Relaxed structures: BaMg

In BaMg, a fraction x of the Ba atoms was replaced by Sr. Every composition used one cell of 8 atoms with 4 of these sites, and the atoms and the lattice relaxed.

BaMg (Pmma), relaxed in vdW-DF3-opt2 (Quantum ESPRESSO):
{"group": "Pmma", "cell": {"a": 6.097, "b": 4.307, "c": 6.097}, "sites": [["Ba", "2e", 0.25, 0, 0.2505], ["Mg", "2f", 0.25, 0.5, 0.7506]]}

BaMg (Pmma), relaxed in AM05 (VASP):
{"group": "Pmma", "cell": {"a": 6.089, "b": 4.303, "c": 6.089}, "sites": [["Ba", "2e", 0.25, 0, 0.2505], ["Mg", "2f", 0.25, 0.5, 0.7508]]}

BaMg (started in Pmma), relaxed in HSEsol (our DFT code):
{"group": "Pm-3m", "cell": {"a": 4.337}, "sites": [["Ba", "1a", 0, 0, 0], ["Mg", "1b", 0.5, 0.5, 0.5]]}

Ba3SrMg4 (Im-3m), relaxed in vdW-DF3-opt2 (Quantum ESPRESSO):
{"group": "Im-3m", "cell": {"a": 8.533}, "sites": [["Ba", "6b", 0, 0, 0.5], ["Mg", "8c", 0.25, 0.25, 0.25], ["Sr", "2a", 0, 0, 0]]}

Ba3SrMg4 (Im-3m), relaxed in r2SCAN (our DFT code):
{"group": "Im-3m", "cell": {"a": 8.665}, "sites": [["Ba", "6b", 0, 0, 0.5], ["Mg", "8c", 0.25, 0.25, 0.25], ["Sr", "2a", 0, 0, 0]]}

Ba3SrMg4 (Im-3m), relaxed in HSE06 (our DFT code):
{"group": "Im-3m", "cell": {"a": 8.691}, "sites": [["Ba", "6b", 0, 0, 0.5], ["Mg", "8c", 0.25, 0.25, 0.25], ["Sr", "2a", 0, 0, 0]]}

Ba3SrMg4 (Im-3m), relaxed in HSEsol (our DFT code):
{"group": "Im-3m", "cell": {"a": 8.583}, "sites": [["Ba", "6b", 0, 0, 0.5], ["Mg", "8c", 0.25, 0.25, 0.25], ["Sr", "2a", 0, 0, 0]]}

BaSrMg2 (P4/mmm), relaxed in vdW-DF3-opt2 (Quantum ESPRESSO):
{"group": "P4/mmm", "cell": {"a": 6.009, "c": 4.174}, "sites": [["Ba", "1b", 0, 0, 0.5], ["Mg", "2f", 0, 0.5, 0], ["Sr", "1d", 0.5, 0.5, 0.5]]}

BaSrMg2 (P4/mmm), relaxed in AM05 (VASP):
{"group": "P4/mmm", "cell": {"a": 6.015, "c": 4.161}, "sites": [["Ba", "1b", 0, 0, 0.5], ["Mg", "2f", 0, 0.5, 0], ["Sr", "1d", 0.5, 0.5, 0.5]]}

BaSrMg2 (P4/mmm), relaxed in r2SCAN (our DFT code):
{"group": "P4/mmm", "cell": {"a": 6.098, "c": 4.231}, "sites": [["Ba", "1b", 0, 0, 0.5], ["Mg", "2f", 0, 0.5, 0], ["Sr", "1d", 0.5, 0.5, 0.5]]}

BaSrMg2 (P4/mmm), relaxed in HSE06 (our DFT code):
{"group": "P4/mmm", "cell": {"a": 6.08, "c": 4.301}, "sites": [["Ba", "1b", 0, 0, 0.5], ["Mg", "2f", 0, 0.5, 0], ["Sr", "1d", 0.5, 0.5, 0.5]]}

BaSrMg2 (P4/mmm), relaxed in HSEsol (our DFT code):
{"group": "P4/mmm", "cell": {"a": 6.008, "c": 4.249}, "sites": [["Ba", "1b", 0, 0, 0.5], ["Mg", "2f", 0, 0.5, 0], ["Sr", "1d", 0.5, 0.5, 0.5]]}

BaSr3Mg4 (Im-3m), relaxed in vdW-DF3-opt2 (Quantum ESPRESSO):
{"group": "Im-3m", "cell": {"a": 8.366}, "sites": [["Ba", "2a", 0, 0, 0], ["Mg", "8c", 0.25, 0.25, 0.25], ["Sr", "6b", 0, 0, 0.5]]}

BaSr3Mg4 (Im-3m), relaxed in r2SCAN (our DFT code):
{"group": "Im-3m", "cell": {"a": 8.48}, "sites": [["Ba", "2a", 0, 0, 0], ["Mg", "8c", 0.25, 0.25, 0.25], ["Sr", "6b", 0, 0, 0.5]]}

BaSr3Mg4 (Im-3m), relaxed in HSE06 (our DFT code):
{"group": "Im-3m", "cell": {"a": 8.514}, "sites": [["Ba", "2a", 0, 0, 0], ["Mg", "8c", 0.25, 0.25, 0.25], ["Sr", "6b", 0, 0, 0.5]]}

BaSr3Mg4 (Im-3m), relaxed in HSEsol (our DFT code):
{"group": "Im-3m", "cell": {"a": 8.418}, "sites": [["Ba", "2a", 0, 0, 0], ["Mg", "8c", 0.25, 0.25, 0.25], ["Sr", "6b", 0, 0, 0.5]]}

SrMg (Pmma), relaxed in PBEsol (our DFT code):
{"group": "Pmma", "cell": {"a": 5.84, "b": 4.128, "c": 5.84}, "sites": [["Mg", "2f", 0.25, 0.5, 0.7499], ["Sr", "2e", 0.25, 0, 0.2499]]}

SrMg (Pmma), relaxed in vdW-DF3-opt2 (Quantum ESPRESSO):
{"group": "Pmma", "cell": {"a": 5.857, "b": 4.139, "c": 5.857}, "sites": [["Mg", "2f", 0.25, 0.5, 0.25], ["Sr", "2e", 0.25, 0, 0.75]]}

SrMg (Pmma), relaxed in AM05 (VASP):
{"group": "Pmma", "cell": {"a": 5.866, "b": 4.146, "c": 5.866}, "sites": [["Mg", "2e", 0.25, 0, 0.2501], ["Sr", "2f", 0.25, 0.5, 0.75]]}

SrMg (Pmma), relaxed in r2SCAN (our DFT code):
{"group": "Pmma", "cell": {"a": 5.937, "b": 4.197, "c": 5.937}, "sites": [["Mg", "2f", 0.25, 0.5, 0.2501], ["Sr", "2e", 0.25, 0, 0.75]]}

SrMg (started in Pmma), relaxed in HSE06 (our DFT code):
{"group": "P4/mmm", "cell": {"a": 4.212, "c": 4.209}, "sites": [["Mg", "1d", 0.5, 0.5, 0.5], ["Sr", "1a", 0, 0, 0]]}

SrMg (started in Pmma), relaxed in HSEsol (our DFT code):
{"group": "P4/mmm", "cell": {"a": 4.169, "c": 4.17}, "sites": [["Mg", "1d", 0.5, 0.5, 0.5], ["Sr", "1a", 0, 0, 0]]}
